Relaxed structures: InSiS3

Biaxial strain was applied to InSiS3 in the (0001) plane. Positive strain is tensile. Indices refer to the conventional cell of the ordered crystal (P-31m). The atoms and the rest of the lattice relaxed, so that the only stress is the imposed one.

InSiS3 (P-31m), relaxed in vdW-DF3-opt2 (Quantum ESPRESSO):
{"group": "P-31m", "cell": {"a": 6.229, "c": 6.45}, "sites": [["In", "2c", "1/3", "2/3", 0], ["S", "6k", 0, 0.3336, 0.264], ["Si", "2e", 0, 0, 0.176]]}

InSiS3 (P-31m), relaxed in r2SCAN+D4 (our DFT code):
{"group": "P-31m", "cell": {"a": 6.211, "c": 6.586}, "sites": [["In", "2c", "1/3", "2/3", 0], ["S", "6k", 0, 0.3321, 0.2549], ["Si", "2e", 0, 0, 0.1709]]}

InSiS3 (P-31m), -1% biaxial strain in the (0001) plane, relaxed in HSE06+D3 (VASP):
{"group": "P-31m", "cell": {"a": 6.126, "c": 6.728}, "sites": [["In", "2c", "1/3", "2/3", 0], ["S", "6k", 0, 0.3339, 0.2507], ["Si", "2e", 0, 0, 0.167]]}

InSiS3 (P-31m), -1% biaxial strain in the (0001) plane, relaxed in rVV10 (VASP):
{"group": "P-31m", "cell": {"a": 6.246, "c": 6.544}, "sites": [["In", "2c", "1/3", "2/3", 0], ["S", "6k", 0, 0.3319, 0.264], ["Si", "2e", 0, 0, 0.1745]]}

InSiS3 (P-31m), -1% biaxial strain in the (0001) plane, relaxed in r2SCAN+D3(BJ) (our DFT code):
{"group": "P-31m", "cell": {"a": 6.141, "c": 6.566}, "sites": [["In", "2c", "1/3", "2/3", 0], ["S", "6k", 0, 0.3339, 0.2576], ["Si", "2e", 0, 0, 0.1716]]}

InSiS3 (P-31m), -1% biaxial strain in the (0001) plane, relaxed in LDA (our DFT code):
{"group": "P-31m", "cell": {"a": 6.077, "c": 6.405}, "sites": [["In", "2c", "1/3", "2/3", 0], ["S", "6k", 0, 0.3367, 0.2641], ["Si", "2e", 0, 0, 0.1756]]}

InSiS3 (P-31m), -1% biaxial strain in the (0001) plane, relaxed in vdW-DF3-opt2 (Quantum ESPRESSO):
{"group": "P-31m", "cell": {"a": 6.166, "c": 6.486}, "sites": [["In", "2c", "1/3", "2/3", 0], ["S", "6k", 0, 0.3353, 0.2645], ["Si", "2e", 0, 0, 0.1752]]}

InSiS3 (P-31m), -1% biaxial strain in the (0001) plane, relaxed in r2SCAN+D4 (our DFT code):
{"group": "P-31m", "cell": {"a": 6.149, "c": 6.618}, "sites": [["In", "2c", "1/3", "2/3", 0], ["S", "6k", 0, 0.3337, 0.2556], ["Si", "2e", 0, 0, 0.1704]]}

InSiS3 (P-31m), -0.5% biaxial strain in the (0001) plane, relaxed in HSE06+D3 (VASP):
{"group": "P-31m", "cell": {"a": 6.157, "c": 6.716}, "sites": [["In", "2c", "1/3", "2/3", 0], ["S", "6k", 0, 0.3331, 0.2502], ["Si", "2e", 0, 0, 0.1672]]}

InSiS3 (P-31m), -0.5% biaxial strain in the (0001) plane, relaxed in rVV10 (VASP):
{"group": "P-31m", "cell": {"a": 6.277, "c": 6.524}, "sites": [["In", "2c", "1/3", "2/3", 0], ["S", "6k", 0, 0.3311, 0.2639], ["Si", "2e", 0, 0, 0.175]]}

InSiS3 (P-31m), -0.5% biaxial strain in the (0001) plane, relaxed in r2SCAN+D3(BJ) (our DFT code):
{"group": "P-31m", "cell": {"a": 6.172, "c": 6.546}, "sites": [["In", "2c", "1/3", "2/3", 0], ["S", "6k", 0, 0.3331, 0.2574], ["Si", "2e", 0, 0, 0.1721]]}

InSiS3 (P-31m), -0.5% biaxial strain in the (0001) plane, relaxed in LDA (our DFT code):
{"group": "P-31m", "cell": {"a": 6.108, "c": 6.385}, "sites": [["In", "2c", "1/3", "2/3", 0], ["S", "6k", 0, 0.3359, 0.2639], ["Si", "2e", 0, 0, 0.176]]}

InSiS3 (P-31m), -0.5% biaxial strain in the (0001) plane, relaxed in vdW-DF3-opt2 (Quantum ESPRESSO):
{"group": "P-31m", "cell": {"a": 6.198, "c": 6.468}, "sites": [["In", "2c", "1/3", "2/3", 0], ["S", "6k", 0, 0.3345, 0.2642], ["Si", "2e", 0, 0, 0.1756]]}

InSiS3 (P-31m), -0.5% biaxial strain in the (0001) plane, relaxed in r2SCAN+D4 (our DFT code):
{"group": "P-31m", "cell": {"a": 6.18, "c": 6.601}, "sites": [["In", "2c", "1/3", "2/3", 0], ["S", "6k", 0, 0.3329, 0.2553], ["Si", "2e", 0, 0, 0.1707]]}

InSiS3 (P-31m), +0.5% biaxial strain in the (0001) plane, relaxed in HSE06+D3 (VASP):
{"group": "P-31m", "cell": {"a": 6.219, "c": 6.688}, "sites": [["In", "2c", "1/3", "2/3", 0], ["S", "6k", 0, 0.3314, 0.2493], ["Si", "2e", 0, 0, 0.1676]]}

InSiS3 (P-31m), +0.5% biaxial strain in the (0001) plane, relaxed in rVV10 (VASP):
{"group": "P-31m", "cell": {"a": 6.34, "c": 6.492}, "sites": [["In", "2c", "1/3", "2/3", 0], ["S", "6k", 0, 0.3294, 0.2636], ["Si", "2e", 0, 0, 0.1756]]}

InSiS3 (P-31m), +0.5% biaxial strain in the (0001) plane, relaxed in r2SCAN+D3(BJ) (our DFT code):
{"group": "P-31m", "cell": {"a": 6.235, "c": 6.519}, "sites": [["In", "2c", "1/3", "2/3", 0], ["S", "6k", 0, 0.3314, 0.2566], ["Si", "2e", 0, 0, 0.1725]]}

InSiS3 (P-31m), +0.5% biaxial strain in the (0001) plane, relaxed in LDA (our DFT code):
{"group": "P-31m", "cell": {"a": 6.169, "c": 6.344}, "sites": [["In", "2c", "1/3", "2/3", 0], ["S", "6k", 0, 0.3341, 0.2635], ["Si", "2e", 0, 0, 0.1769]]}

InSiS3 (P-31m), +0.5% biaxial strain in the (0001) plane, relaxed in vdW-DF3-opt2 (Quantum ESPRESSO):
{"group": "P-31m", "cell": {"a": 6.26, "c": 6.432}, "sites": [["In", "2c", "1/3", "2/3", 0], ["S", "6k", 0, 0.3328, 0.2639], ["Si", "2e", 0, 0, 0.1764]]}

InSiS3 (P-31m), +0.5% biaxial strain in the (0001) plane, relaxed in r2SCAN+D4 (our DFT code):
{"group": "P-31m", "cell": {"a": 6.242, "c": 6.57}, "sites": [["In", "2c", "1/3", "2/3", 0], ["S", "6k", 0, 0.3312, 0.2546], ["Si", "2e", 0, 0, 0.1713]]}

InSiS3 (P-31m), +1% biaxial strain in the (0001) plane, relaxed in HSE06+D3 (VASP):
{"group": "P-31m", "cell": {"a": 6.25, "c": 6.674}, "sites": [["In", "2c", "1/3", "2/3", 0], ["S", "6k", 0, 0.3306, 0.2489], ["Si", "2e", 0, 0, 0.1679]]}

InSiS3 (P-31m), +1% biaxial strain in the (0001) plane, relaxed in rVV10 (VASP):
{"group": "P-31m", "cell": {"a": 6.372, "c": 6.474}, "sites": [["In", "2c", "1/3", "2/3", 0], ["S", "6k", 0, 0.3285, 0.2635], ["Si", "2e", 0, 0, 0.176]]}

InSiS3 (P-31m), +1% biaxial strain in the (0001) plane, relaxed in r2SCAN+D3(BJ) (our DFT code):
{"group": "P-31m", "cell": {"a": 6.266, "c": 6.503}, "sites": [["In", "2c", "1/3", "2/3", 0], ["S", "6k", 0, 0.3306, 0.2563], ["Si", "2e", 0, 0, 0.1728]]}

InSiS3 (P-31m), +1% biaxial strain in the (0001) plane, relaxed in LDA (our DFT code):
{"group": "P-31m", "cell": {"a": 6.2, "c": 6.324}, "sites": [["In", "2c", "1/3", "2/3", 0], ["S", "6k", 0, 0.3333, 0.2633], ["Si", "2e", 0, 0, 0.1774]]}

InSiS3 (P-31m), +1% biaxial strain in the (0001) plane, relaxed in vdW-DF3-opt2 (Quantum ESPRESSO):
{"group": "P-31m", "cell": {"a": 6.291, "c": 6.415}, "sites": [["In", "2c", "1/3", "2/3", 0], ["S", "6k", 0, 0.3319, 0.2636], ["Si", "2e", 0, 0, 0.1768]]}

InSiS3 (P-31m), +1% biaxial strain in the (0001) plane, relaxed in r2SCAN+D4 (our DFT code):
{"group": "P-31m", "cell": {"a": 6.273, "c": 6.554}, "sites": [["In", "2c", "1/3", "2/3", 0], ["S", "6k", 0, 0.3304, 0.2543], ["Si", "2e", 0, 0, 0.1716]]}

InSiS3 (P-31m), +1% biaxial strain in the (0001) plane, other dimensions held, relaxed in HSE06+D3 (VASP):
{"group": "P-31m", "cell": {"a": 6.25, "c": 6.701}, "sites": [["In", "2c", "1/3", "2/3", 0], ["S", "6k", 0, 0.3306, 0.248], ["Si", "2e", 0, 0, 0.1673]]}

InSiS3 (P-31m), +1% biaxial strain in the (0001) plane, other dimensions held, relaxed in rVV10 (VASP):
{"group": "P-31m", "cell": {"a": 6.372, "c": 6.509}, "sites": [["In", "2c", "1/3", "2/3", 0], ["S", "6k", 0, 0.3285, 0.2623], ["Si", "2e", 0, 0, 0.1751]]}

InSiS3 (P-31m), +1% biaxial strain in the (0001) plane, other dimensions held, relaxed in r2SCAN+D3(BJ) (our DFT code):
{"group": "P-31m", "cell": {"a": 6.266, "c": 6.535}, "sites": [["In", "2c", "1/3", "2/3", 0], ["S", "6k", 0, 0.3306, 0.2552], ["Si", "2e", 0, 0, 0.172]]}

InSiS3 (P-31m), +1% biaxial strain in the (0001) plane, other dimensions held, relaxed in LDA (our DFT code):
{"group": "P-31m", "cell": {"a": 6.2, "c": 6.365}, "sites": [["In", "2c", "1/3", "2/3", 0], ["S", "6k", 0, 0.3333, 0.2618], ["Si", "2e", 0, 0, 0.1763]]}

InSiS3 (P-31m), +1% biaxial strain in the (0001) plane, other dimensions held, relaxed in vdW-DF3-opt2 (Quantum ESPRESSO):
{"group": "P-31m", "cell": {"a": 6.291, "c": 6.45}, "sites": [["In", "2c", "1/3", "2/3", 0], ["S", "6k", 0, 0.3319, 0.2624], ["Si", "2e", 0, 0, 0.1759]]}

InSiS3 (P-31m), +1% biaxial strain in the (0001) plane, other dimensions held, relaxed in r2SCAN+D4 (our DFT code):
{"group": "P-31m", "cell": {"a": 6.273, "c": 6.586}, "sites": [["In", "2c", "1/3", "2/3", 0], ["S", "6k", 0, 0.3304, 0.2532], ["Si", "2e", 0, 0, 0.1708]]}
